Magnetic moments of Cr3Mn3P2 (C2)

The starting structure is Materials Project mp-1221876.

VASP relaxed the atoms and the lattice in PBE, with PBE PAW potentials (P, Cr_pv, Mn_pv), a 520 eV cutoff, Gaussian smearing of 0.1 eV and 7×7×7 k-points along the computed cell's own vectors. The spins are collinear and spin–orbit coupling is left out, so no moment has an orbital part. An atom's moment is the part within a sphere round it, so the atoms' moments needn't add up to the cell's. In a test, such moments on V to Ni lay typically 0.2 to 0.4 μB from measured ordered moments. In a test, a search of spin orders like the one below ended with antiparallel spins for three in four known antiferromagnets, and with parallel ones for seven in eight ferromagnets.

Computing times, on virtual CPUs of a shared Intel Xeon server
Method | k-points | Work | Runs | Total CPU time
PBE (VASP) | 7×7×7 | 1 cell of 16 atoms, relaxed | 8 | 21 h
A total includes any relaxation, mostly from another method's geometry, and further runs for band edges, spin states, other properties or references, whose cells and meshes can differ.

The PBE formation energy is against the pure elements, each relaxed by the same method, and has no fitted corrections. In a test on known compounds, such values lay typically 0.05 eV per atom from measured enthalpies, and over 0.18 in one case of ten. It doesn't show whether the crystal is stable against other compounds.

The crystal is monoclinic (C2). Its 16-atom cell in extended XYZ format, in Å:
16
Lattice="0 -4.433 0 -6.3566 2.2165 0.0082 -0.018 2.2165 -6.3829" pbc="T T T"
P -4.727 -0.018 -2.12
P -1.647 -0.018 -4.255
P -2.151 -2.206 -1.598
P -4.224 2.227 -4.776
Cr -0.139 -3.405 -1.151
Cr -6.235 1.028 -5.223
Cr -1.161 1.198 -6.22
Cr -5.213 1.198 -0.155
Cr -0.314 -1.05 -2.524
Cr -6.061 3.383 -3.85
Mn -2.525 -1.168 -6.064
Mn -3.849 -1.168 -0.311
Mn -4.305 2.167 -2.461
Mn -2.069 -2.266 -3.914
Mn -2.414 0.048 -2.075
Mn -3.961 0.048 -4.3

Spin moments in μB, in the same order of atoms:
PBE: 0.01 −0.01 0.01 −0.01 −0.35 0.35 −0.28 0.28 0.00 0.00 1.56 −1.56 −0.13 0.13 0.10 −0.10

Property | Method and value
Net spin moment of the 16-atom cell | PBE gives 0.00 μB
Formation energy | PBE gives −0.373 eV/atom
Volume | PBE gives 11.24 Å³ per atom

In PBE the state given has antiparallel spins that cancel, and no gap or one of under 0.1 eV. Its spins started with sizes of 4 μB on Mn. The crystal was first relaxed from a start with parallel spins, and two other patterns of signs were then tried at that geometry. The lower lay 3 meV per atom of Mn below the first state, so it was relaxed in its turn and is the one given. The first had antiparallel spins that don't cancel, with a net moment of 1.91 μB for this cell. So small a difference leaves the true order open. The relaxation kept the symmetry of the atoms and their starting spins. Any distortions of under 0.02 Å were then averaged out.